Relaxed structures: HfZrTi2Si4

In HfZrTi2Si4, every Hf atom was replaced by Nb or Ta. Each began in the structure of HfZrTi2Si4, and the atoms and the lattice relaxed within its symmetry.

NbZrTi2Si4 (Pmmm), unstable to distortion according to a learned potential, relaxed in PBEsol (GPAW):
{"group": "Pmmm", "cell": {"a": 3.632, "b": 4.455, "c": 7.589}, "sites": [["Nb", "1b", 0.5, 0, 0], ["Si", "2q", 0, 0, 0.2591], ["Si", "2t", 0.5, 0.5, 0.2629], ["Ti", "1d", 0.5, 0, 0.5], ["Ti", "1g", 0, 0.5, 0.5], ["Zr", "1e", 0, 0.5, 0]]}
